Relaxed structures: RuNiCu3

Biaxial strain was applied to RuNiCu3 in the (110) plane. Positive strain is tensile. The atoms and the rest of the lattice relaxed, so that the only stress is the imposed one.

RuNiCu3 (I4mm), relaxed in r2SCAN (VASP):
{"group": "I4mm", "cell": {"a": 2.526, "c": 18.454}, "sites": [["Cu", "2a", 0, 0, 0.2066], ["Cu", "2a", 0, 0, 0.8044], ["Cu", "2a", 0, 0, 0.9922], ["Ni", "2a", 0, 0, 0.3973], ["Ru", "2a", 0, 0, 0.5995]]}

RuNiCu3 (I4mm), -0.8% biaxial strain in the (110) plane, relaxed in r2SCAN (VASP):
{"group": "Fmm2", "cell": {"a": 3.544, "b": 3.608, "c": 18.305}, "sites": [["Cu", "4a", 0, 0, 0.2067], ["Cu", "4a", 0, 0, 0.8044], ["Cu", "4a", 0, 0, 0.9921], ["Ni", "4a", 0, 0, 0.3973], ["Ru", "4a", 0, 0, 0.5995]]}

RuNiCu3 (I4mm), -0.8% biaxial strain in the (110) plane, relaxed in PBEsol (VASP):
{"group": "Fmm2", "cell": {"a": 3.534, "b": 3.598, "c": 18.167}, "sites": [["Cu", "4a", 0, 0, 0.2063], ["Cu", "4a", 0, 0, 0.8043], ["Cu", "4a", 0, 0, 0.9925], ["Ni", "4a", 0, 0, 0.3975], ["Ru", "4a", 0, 0, 0.5994]]}

RuNiCu3 (I4mm), -1.6% biaxial strain in the (110) plane, relaxed in r2SCAN (VASP):
{"group": "Fmm2", "cell": {"a": 3.515, "b": 3.644, "c": 18.157}, "sites": [["Cu", "4a", 0, 0, 0.2068], ["Cu", "4a", 0, 0, 0.8044], ["Cu", "4a", 0, 0, 0.992], ["Ni", "4a", 0, 0, 0.3973], ["Ru", "4a", 0, 0, 0.5995]]}

RuNiCu3 (I4mm), -1.6% biaxial strain in the (110) plane, relaxed in PBEsol (VASP):
{"group": "Fmm2", "cell": {"a": 3.506, "b": 3.634, "c": 18.021}, "sites": [["Cu", "4a", 0, 0, 0.2064], ["Cu", "4a", 0, 0, 0.8043], ["Cu", "4a", 0, 0, 0.9925], ["Ni", "4a", 0, 0, 0.3974], ["Ru", "4a", 0, 0, 0.5994]]}

RuNiCu3 (I4mm), -2.4% biaxial strain in the (110) plane, relaxed in r2SCAN (VASP):
{"group": "Fmm2", "cell": {"a": 3.486, "b": 3.68, "c": 18.01}, "sites": [["Cu", "4a", 0, 0, 0.207], ["Cu", "4a", 0, 0, 0.8044], ["Cu", "4a", 0, 0, 0.992], ["Ni", "4a", 0, 0, 0.3972], ["Ru", "4a", 0, 0, 0.5994]]}

RuNiCu3 (I4mm), -2.4% biaxial strain in the (110) plane, relaxed in PBEsol (VASP):
{"group": "Fmm2", "cell": {"a": 3.477, "b": 3.669, "c": 17.874}, "sites": [["Cu", "4a", 0, 0, 0.2065], ["Cu", "4a", 0, 0, 0.8043], ["Cu", "4a", 0, 0, 0.9924], ["Ni", "4a", 0, 0, 0.3974], ["Ru", "4a", 0, 0, 0.5994]]}

RuNiCu3 (I4mm), -2.4% biaxial strain in the (110) plane, other dimensions held, relaxed in r2SCAN (VASP):
{"group": "Fmm2", "cell": {"a": 3.486, "b": 3.572, "c": 18.01}, "sites": [["Cu", "4a", 0, 0, 0.2072], ["Cu", "4a", 0, 0, 0.8043], ["Cu", "4a", 0, 0, 0.9919], ["Ni", "4a", 0, 0, 0.3971], ["Ru", "4a", 0, 0, 0.5995]]}

RuNiCu3 (I4mm), -2.4% biaxial strain in the (110) plane, other dimensions held, relaxed in PBEsol (VASP):
{"group": "Fmm2", "cell": {"a": 3.477, "b": 3.563, "c": 17.874}, "sites": [["Cu", "4a", 0, 0, 0.2068], ["Cu", "4a", 0, 0, 0.8042], ["Cu", "4a", 0, 0, 0.9922], ["Ni", "4a", 0, 0, 0.3973], ["Ru", "4a", 0, 0, 0.5995]]}
